Relaxed structures: Al6BP7

One point defect at a time was put into Al6BP7: Al vacancy (site 5 of 6); Al vacancy (site 6 of 6); P vacancy (site 4 of 7). The perfect cell has 56 atoms. Its lattice was held, and the atoms relaxed.

A neutral Al vacancy (site 5 of 6) in Al6BP7 (R3m), 56-atom cell, spin-polarized, relaxed in r2SCAN:
{"group": "R3m", "cell": {"a": 7.579, "c": 65.397}, "sites": [["Al", "3a", 0, 0, 0.0032], ["Al", "3a", 0, 0, 0.2876], ["Al", "3a", 0, 0, 0.4253], ["Al", "3a", 0, 0, 0.572], ["Al", "3a", 0, 0, 0.8564], ["Al", "9b", 0, 0.5, 0.0032], ["Al", "9b", 0.0002, 0.5001, 0.572], ["Al", "9b", 0.0004, 0.5002, 0.1408], ["Al", "9b", 0.1667, 0.3335, 0.621], ["Al", "9b", 0.1671, 0.3341, 0.7591], ["Al", "9b", 0.1684, 0.3368, 0.1896], ["B", "3a", 0, 0, 0.7157], ["B", "9b", 0.1667, 0.3334, 0.049], ["P", "3a", 0, 0, 0.0395], ["P", "3a", 0, 0, 0.1785], ["P", "3a", 0, 0, 0.3238], ["P", "3a", 0, 0, 0.4614], ["P", "3a", 0, 0, 0.6082], ["P", "3a", 0, 0, 0.7457], ["P", "3a", 0, 0, 0.8926], ["P", "9b", 0, 0.5, 0.3238], ["P", "9b", 0.0002, 0.5001, 0.8926], ["P", "9b", 0.0003, 0.5002, 0.7458], ["P", "9b", 0.0006, 0.5003, 0.0395], ["P", "9b", 0.1667, 0.3334, 0.9415], ["P", "9b", 0.167, 0.3341, 0.5102], ["P", "9b", 0.1694, 0.3388, 0.795]]}

A neutral Al vacancy (site 5 of 6) in Al6BP7 (R3m), 56-atom cell, spin-polarized, relaxed in PBEsol:
{"group": "R3m", "cell": {"a": 7.555, "c": 65.365}, "sites": [["Al", "3a", 0, 0, 0.0035], ["Al", "3a", 0, 0, 0.2878], ["Al", "3a", 0, 0, 0.4256], ["Al", "3a", 0, 0, 0.5713], ["Al", "3a", 0, 0, 0.8563], ["Al", "9b", 0.0007, 0.5003, 0.2876], ["Al", "9b", 0.0056, 0.5028, 0.8555], ["Al", "9b", 0.1669, 0.3338, 0.337], ["Al", "9b", 0.1669, 0.3339, 0.9052], ["Al", "9b", 0.1674, 0.3348, 0.7598], ["Al", "9b", 0.1679, 0.3359, 0.4741], ["B", "3a", 0, 0, 0.7161], ["B", "9b", 0.0005, 0.5002, 0.7158], ["P", "3a", 0, 0, 0.0398], ["P", "3a", 0, 0, 0.1748], ["P", "3a", 0, 0, 0.3241], ["P", "3a", 0, 0, 0.4615], ["P", "3a", 0, 0, 0.6077], ["P", "3a", 0, 0, 0.7461], ["P", "3a", 0, 0, 0.8925], ["P", "9b", 0.0001, 0.5, 0.1768], ["P", "9b", 0.0004, 0.5002, 0.3239], ["P", "9b", 0.0011, 0.5005, 0.7458], ["P", "9b", 0.0018, 0.5009, 0.892], ["P", "9b", 0.1667, 0.3334, 0.3733], ["P", "9b", 0.1669, 0.3338, 0.9415], ["P", "9b", 0.1764, 0.3527, 0.7957]]}

A neutral Al vacancy (site 6 of 6) in Al6BP7 (R3m), 56-atom cell, spin-polarized, relaxed in r2SCAN:
{"group": "R3m", "cell": {"a": 7.579, "c": 65.397}, "sites": [["Al", "3a", 0, 0, 0.072], ["Al", "3a", 0, 0, 0.3559], ["Al", "3a", 0, 0, 0.5029], ["Al", "3a", 0, 0, 0.6408], ["Al", "3a", 0, 0, 0.7876], ["Al", "9b", 0.0003, 0.5001, 0.7876], ["Al", "9b", 0.0003, 0.5002, 0.5034], ["Al", "9b", 0.0005, 0.5002, 0.0719], ["Al", "9b", 0.004, 0.502, 0.9262], ["Al", "9b", 0.0102, 0.5051, 0.6404], ["Al", "9b", 0.167, 0.3339, 0.6897], ["B", "3a", 0, 0, 0.2159], ["B", "9b", 0.168, 0.336, 0.5496], ["P", "3a", 0, 0, 0.1082], ["P", "3a", 0, 0, 0.2459], ["P", "3a", 0, 0, 0.3924], ["P", "3a", 0, 0, 0.5393], ["P", "3a", 0, 0, 0.6771], ["P", "3a", 0, 0, 0.8239], ["P", "3a", 0, 0, 0.9593], ["P", "9b", 0, 0.5, 0.3926], ["P", "9b", 0.0002, 0.5001, 0.1082], ["P", "9b", 0.001, 0.5005, 0.8239], ["P", "9b", 0.0011, 0.5005, 0.6768], ["P", "9b", 0.0014, 0.5007, 0.9619], ["P", "9b", 0.0082, 0.5041, 0.2457], ["P", "9b", 0.1667, 0.3335, 0.8731]]}

A neutral Al vacancy (site 6 of 6) in Al6BP7 (R3m), 56-atom cell, spin-polarized, relaxed in PBEsol:
{"group": "R3m", "cell": {"a": 7.555, "c": 65.365}, "sites": [["Al", "3a", 0, 0, 0.072], ["Al", "3a", 0, 0, 0.3556], ["Al", "3a", 0, 0, 0.5034], ["Al", "3a", 0, 0, 0.6407], ["Al", "3a", 0, 0, 0.7877], ["Al", "9b", 0.0001, 0.5001, 0.7878], ["Al", "9b", 0.0004, 0.5002, 0.5037], ["Al", "9b", 0.0009, 0.5005, 0.072], ["Al", "9b", 0.0032, 0.5016, 0.9261], ["Al", "9b", 0.0147, 0.5073, 0.6401], ["Al", "9b", 0.167, 0.334, 0.6896], ["B", "3a", 0, 0, 0.2159], ["B", "9b", 0.168, 0.3359, 0.5497], ["P", "3a", 0, 0, 0.1083], ["P", "3a", 0, 0, 0.2458], ["P", "3a", 0, 0, 0.3921], ["P", "3a", 0, 0, 0.5398], ["P", "3a", 0, 0, 0.6769], ["P", "3a", 0, 0, 0.824], ["P", "3a", 0, 0, 0.9576], ["P", "9b", 0.0003, 0.5002, 0.1082], ["P", "9b", 0.0008, 0.5004, 0.8241], ["P", "9b", 0.0018, 0.5009, 0.2458], ["P", "9b", 0.0018, 0.5009, 0.6765], ["P", "9b", 0.0023, 0.5012, 0.9619], ["P", "9b", 0.1667, 0.3334, 0.7259], ["P", "9b", 0.1668, 0.3335, 0.8734]]}

A neutral P vacancy (site 4 of 7) in Al6BP7 (R3m), 56-atom cell, spin-polarized, relaxed in r2SCAN:
{"group": "R3m", "cell": {"a": 7.579, "c": 65.397}, "sites": [["Al", "3a", 0, 0, 0.003], ["Al", "3a", 0, 0, 0.1468], ["Al", "3a", 0, 0, 0.2877], ["Al", "3a", 0, 0, 0.4256], ["Al", "3a", 0, 0, 0.5699], ["Al", "3a", 0, 0, 0.8563], ["Al", "9b", 0.0019, 0.501, 0.2871], ["Al", "9b", 0.0152, 0.5076, 0.8546], ["Al", "9b", 0.1673, 0.3345, 0.3368], ["Al", "9b", 0.1673, 0.3346, 0.9049], ["Al", "9b", 0.1677, 0.3354, 0.4742], ["Al", "9b", 0.1686, 0.3373, 0.7598], ["B", "3a", 0, 0, 0.7166], ["B", "9b", 0.0013, 0.5006, 0.716], ["P", "3a", 0, 0, 0.0396], ["P", "3a", 0, 0, 0.3241], ["P", "3a", 0, 0, 0.4617], ["P", "3a", 0, 0, 0.6067], ["P", "3a", 0, 0, 0.7472], ["P", "3a", 0, 0, 0.8925], ["P", "9b", 0.0008, 0.5004, 0.7462], ["P", "9b", 0.0009, 0.5004, 0.3235], ["P", "9b", 0.0055, 0.5028, 0.8911], ["P", "9b", 0.167, 0.3339, 0.5102], ["P", "9b", 0.1672, 0.3344, 0.9412], ["P", "9b", 0.1673, 0.3346, 0.3733], ["P", "9b", 0.1719, 0.3438, 0.7963]]}

A neutral P vacancy (site 4 of 7) in Al6BP7 (R3m), 56-atom cell, spin-polarized, relaxed in PBEsol:
{"group": "R3m", "cell": {"a": 7.555, "c": 65.365}, "sites": [["Al", "3a", 0, 0, 0.0032], ["Al", "3a", 0, 0, 0.1477], ["Al", "3a", 0, 0, 0.2879], ["Al", "3a", 0, 0, 0.4255], ["Al", "3a", 0, 0, 0.5696], ["Al", "3a", 0, 0, 0.8562], ["Al", "9b", 0.0024, 0.5012, 0.2872], ["Al", "9b", 0.0175, 0.5087, 0.8544], ["Al", "9b", 0.1674, 0.3349, 0.337], ["Al", "9b", 0.1675, 0.3349, 0.9049], ["Al", "9b", 0.1681, 0.3362, 0.474], ["Al", "9b", 0.169, 0.338, 0.7599], ["B", "3a", 0, 0, 0.7167], ["B", "9b", 0.0014, 0.5007, 0.7159], ["P", "3a", 0, 0, 0.0398], ["P", "3a", 0, 0, 0.3243], ["P", "3a", 0, 0, 0.4616], ["P", "3a", 0, 0, 0.6065], ["P", "3a", 0, 0, 0.7472], ["P", "3a", 0, 0, 0.8924], ["P", "9b", 0.0009, 0.5005, 0.746], ["P", "9b", 0.0011, 0.5005, 0.3236], ["P", "9b", 0.006, 0.503, 0.8908], ["P", "9b", 0.1668, 0.3335, 0.51], ["P", "9b", 0.1673, 0.3346, 0.9412], ["P", "9b", 0.1674, 0.3348, 0.3736], ["P", "9b", 0.1735, 0.347, 0.7963]]}
